Relaxed structures: SrScCuSSe2

Films of SrScCuSSe2 with (110) faces were cut to different thicknesses. Each has the bulk's composition, and bare surfaces. Indices refer to the conventional cell of the ordered crystal (Cmcm). The in-plane lattice was held at the bulk's, and all atoms relaxed.

SrScCuSSe2 (Cmcm), relaxed in r2SCAN (VASP):
{"group": "Cmcm", "cell": {"a": 3.939, "b": 13.294, "c": 9.926}, "sites": [["Cu", "4c", 0, 0.4746, 0.25], ["S", "4c", 0, 0.0681, 0.25], ["Sc", "4a", 0, 0, 0], ["Se", "8f", 0, 0.3634, 0.0563], ["Sr", "4c", 0, 0.2605, 0.75]]}

SrScCuSSe2 (Cmcm), relaxed in PBEsol (GPAW):
{"group": "Cmcm", "cell": {"a": 3.891, "b": 13.116, "c": 9.794}, "sites": [["Cu", "4c", 0, 0.4744, 0.25], ["S", "4c", 0, 0.069, 0.25], ["Sc", "4a", 0, 0, 0], ["Se", "8f", 0, 0.3616, 0.0551], ["Sr", "4c", 0, 0.2599, 0.75]]}

The (110) surface of SrScCuSSe2 (Cmcm), 3.7 Å film, relaxed in r2SCAN (VASP):
12
Lattice="9.9267 0 0 0 6.9334 0 0 0 16.5397" pbc="T T F"
Se 0.387 5.843 6.898
Se 4.576 5.843 6.898
Cu 2.482 6.845 7.085
Sr 7.445 4.887 7.757
S 7.445 0.814 7.856
Sc 0 1.121 8.27
Sc 4.963 1.121 8.27
S 2.482 1.429 8.684
Sr 2.482 4.289 8.782
Cu 7.445 2.331 9.454
Se 5.351 3.333 9.642
Se 9.539 3.333 9.642

The (110) surface of SrScCuSSe2 (Cmcm), 3.7 Å film, relaxed in PBEsol (GPAW):
12
Lattice="9.7938 0 0 0 6.8403 0 0 0 16.5397" pbc="T T F"
Se 0.381 5.742 6.909
Se 4.515 5.742 6.909
Cu 2.448 6.772 7.139
Sr 7.345 4.825 7.75
S 7.345 0.831 7.752
Sc 0 1.106 8.27
Sc 4.897 1.106 8.27
S 2.448 1.381 8.788
Sr 2.448 4.228 8.79
Cu 7.345 2.281 9.401
Se 5.278 3.311 9.631
Se 9.412 3.311 9.631

The (110) surface of SrScCuSSe2 (Cmcm), 7.5 Å film, relaxed in r2SCAN (VASP):
24
Lattice="9.9267 0 0 0 6.9334 0 0 0 20.2684" pbc="T T F"
Se 0.386 5.881 6.765
Se 4.578 5.881 6.765
Cu 2.482 6.891 6.858
Sr 7.445 4.845 7.306
S 2.482 1.872 7.977
Sc 0.082 0.892 8.446
Sc 4.882 0.892 8.446
S 7.445 0.421 8.561
Sr 2.482 4.581 9.004
Se 5.534 3.464 9.441
Se 9.356 3.464 9.441
Cu 7.445 2.126 10.108
Cu 2.482 1.238 10.161
Se 0.57 6.834 10.828
Se 4.393 6.834 10.828
Sr 7.445 5.716 11.264
S 2.482 2.943 11.708
Sc 5.045 2.472 11.822
Sc 9.845 2.472 11.822
S 7.445 1.492 12.291
Sr 2.482 5.453 12.962
Cu 7.445 3.406 13.411
Se 5.349 4.417 13.504
Se 9.541 4.417 13.504

The (110) surface of SrScCuSSe2 (Cmcm), 7.5 Å film, relaxed in PBEsol (GPAW):
24
Lattice="9.7938 0 0 0 6.8403 0 0 0 20.2684" pbc="T T F"
Se 0.382 5.757 6.824
Se 4.515 5.757 6.824
Cu 2.448 6.798 6.918
Sr 7.345 4.764 7.328
S 2.448 1.887 7.983
S 7.345 0.428 8.536
Sc 0.086 0.885 8.462
Sc 4.811 0.885 8.462
Sr 2.448 4.537 9.07
Se 5.458 3.439 9.451
Se 9.232 3.439 9.451
Cu 7.345 2.082 10.114
Cu 2.448 1.237 10.154
Se 0.561 6.72 10.817
Se 4.335 6.72 10.817
Sr 7.345 5.622 11.198
S 2.448 2.89 11.732
Sc 4.983 2.434 11.807
Sc 9.708 2.434 11.807
S 7.345 1.431 12.285
Sr 2.448 5.395 12.94
Cu 7.345 3.361 13.35
Se 5.278 4.402 13.444
Se 9.412 4.402 13.444

The (110) surface of SrScCuSSe2 (Cmcm), 11.2 Å film, relaxed in r2SCAN (VASP):
36
Lattice="9.9267 0 0 0 6.9334 0 0 0 23.9971" pbc="T T F"
Se 0.38 5.897 6.741
Se 4.583 5.897 6.741
Cu 2.482 6.908 6.838
Sr 7.445 4.801 7.294
S 2.482 1.897 7.966
Sc 0.078 0.945 8.391
Sc 4.886 0.945 8.391
S 7.445 0.443 8.49
Sr 2.482 4.617 8.974
Se 5.52 3.419 9.522
Se 9.37 3.419 9.522
Cu 7.445 2.076 10.137
Cu 2.482 1.314 10.197
Se 0.581 6.819 10.71
Se 4.383 6.819 10.71
Sr 7.445 5.637 11
S 2.482 3.095 11.681
Sc 0 2.243 11.999
Sc 4.963 2.243 11.999
S 7.445 1.39 12.316
Sr 2.482 5.782 12.997
Se 5.544 4.599 13.287
Se 9.346 4.599 13.287
Cu 7.445 3.171 13.8
Cu 2.482 2.409 13.86
Se 0.557 1.066 14.475
Se 4.406 1.066 14.475
Sr 7.445 6.801 15.023
S 2.482 4.042 15.507
Sc 5.041 3.54 15.606
Sc 9.849 3.54 15.606
S 7.445 2.588 16.031
Sr 2.482 6.618 16.703
Cu 7.445 4.51 17.159
Se 5.343 5.522 17.256
Se 9.547 5.522 17.256

The (110) surface of SrScCuSSe2 (Cmcm), 11.2 Å film, relaxed in PBEsol (GPAW):
36
Lattice="9.7938 0 0 0 6.8403 0 0 0 23.9971" pbc="T T F"
Se 0.371 5.778 6.817
Se 4.526 5.778 6.817
Cu 2.448 6.813 6.911
Sr 7.345 4.713 7.351
S 2.448 1.895 8.007
Sc 0.081 0.93 8.437
Sc 4.815 0.93 8.437
S 7.345 0.444 8.497
Sr 2.448 4.57 9.038
Se 5.438 3.392 9.553
Se 9.253 3.392 9.553
Cu 2.448 1.296 10.224
Cu 7.345 2.036 10.153
Se 0.567 6.702 10.736
Se 4.329 6.702 10.736
Sr 7.345 5.558 10.993
S 2.448 3.073 11.682
Sc 0 2.213 11.999
Sc 4.897 2.213 11.999
S 7.345 1.352 12.315
Sr 2.448 5.708 13.004
Se 5.464 4.563 13.261
Se 9.226 4.563 13.261
Cu 2.448 2.389 13.844
Cu 7.345 3.129 13.773
Se 0.541 1.033 14.445
Se 4.356 1.033 14.445
Sr 7.345 6.695 14.959
S 2.448 3.981 15.5
Sc 4.978 3.495 15.56
Sc 9.712 3.495 15.56
S 7.345 2.53 15.99
Sr 2.448 6.553 16.646
Cu 7.345 4.452 17.086
Se 5.268 5.487 17.181
Se 9.423 5.487 17.181
